Relaxed structures: Hf2Te3S3

In a sheet of strained Hf2Te3S3, one Te atom in 12 (site 3 of 3) was replaced by Se or I. All runs used one cell of 32 atoms, in which the atoms relaxed at a fixed lattice.

A sheet of Hf2Te3S3, under +1% of biaxial strain in its plane, relaxed in PBEsol:
32
Lattice="7.4265 5.962 0 -7.4265 5.962 0 0 0 19.4294" pbc="T T F"
S 0 1.987 6.438
S -3.713 7.949 6.438
S 0 7.949 6.438
S 3.713 7.949 6.438
S -3.713 5.868 6.659
S 0 5.868 6.659
S 3.713 5.868 6.659
S 0 11.83 6.659
Hf -5.57 6.98 8.017
Hf -1.857 6.98 8.017
Hf 1.857 6.98 8.017
Hf 5.57 6.98 8.017
S -5.57 4.734 9.234
S -1.857 4.734 9.234
S 1.857 4.734 9.234
S 5.57 4.734 9.234
Te 0 1.768 10.082
Te -3.713 7.73 10.082
Te 0 7.73 10.082
Te 3.713 7.73 10.082
Hf -3.713 4.848 10.989
Hf 0 4.848 10.989
Hf 3.713 4.848 10.989
Hf 0 10.81 10.989
Te -1.857 3.384 12.77
Te 1.857 3.384 12.77
Te -1.857 9.346 12.77
Te 1.857 9.346 12.77
Te -5.57 6.203 12.859
Te -1.857 6.203 12.859
Te 1.857 6.203 12.859
Te 5.57 6.203 12.859

Se substituting for Te (site 3 of 3) in a sheet of Hf2Te3S3, under +1% of biaxial strain in its plane, 1 in 12, relaxed in PBEsol:
32
Lattice="7.4265 5.962 0 -7.4265 5.962 0 0 0 19.4294" pbc="T T F"
S 0.005 2.009 6.481
S -3.719 7.971 6.481
S -0.012 8.03 6.496
S 3.725 8.03 6.496
S -3.683 5.884 6.657
S 0.015 5.943 6.67
S 3.698 5.943 6.67
S -0.031 11.846 6.657
Hf -5.57 6.931 8.015
Hf 1.857 7.054 8.047
Hf -1.854 7 8.051
Hf 5.567 7 8.051
S -5.57 4.652 9.167
S -1.844 4.731 9.224
S 5.558 4.731 9.224
S 1.857 4.785 9.255
Te 0.026 1.757 10.101
Te -3.74 7.719 10.101
Te -0.002 7.727 10.132
Te 3.716 7.727 10.132
Hf -3.726 4.795 10.97
Hf -0.007 4.838 11.005
Hf 3.721 4.838 11.005
Hf 0.013 10.757 10.97
Se -5.57 6.046 12.508
Te 1.857 3.361 12.747
Te -1.853 3.366 12.762
Te -1.915 6.176 12.83
Te 5.628 6.176 12.83
Te -1.86 9.328 12.762
Te 1.857 9.42 12.822
Te 1.857 6.136 12.872

I substituting for Te (site 3 of 3) in a sheet of Hf2Te3S3, under +1% of biaxial strain in its plane, 1 in 12, relaxed in PBEsol:
32
Lattice="7.4265 5.962 0 -7.4265 5.962 0 0 0 19.4294" pbc="T T F"
S -0.006 1.976 6.43
S -3.707 7.938 6.43
S 0.003 7.864 6.391
S 3.71 7.864 6.391
S -0.017 5.792 6.671
S 3.73 5.792 6.671
S -3.735 5.859 6.668
S 0.021 11.82 6.668
Hf 1.857 6.925 8
Hf -5.57 7.01 8.025
Hf -1.857 6.957 8.007
Hf 5.57 6.957 8.007
S 1.857 4.71 9.246
S -1.864 4.727 9.257
S 5.577 4.727 9.257
S -5.57 4.796 9.293
Te 0.004 7.738 10.042
Te 3.709 7.738 10.042
Te -0.013 1.784 10.078
Te -3.7 7.746 10.078
Hf -3.683 4.867 11.006
Hf 0.009 4.867 11.011
Hf 3.704 4.867 11.011
Hf -0.03 10.829 11.006
Te 1.857 9.286 12.698
Te -1.851 3.4 12.782
Te 1.857 3.458 12.811
Te 1.857 6.283 12.831
Te -1.862 9.362 12.782
Te -1.846 6.237 12.852
Te 5.559 6.237 12.852
I -5.57 6.296 12.897
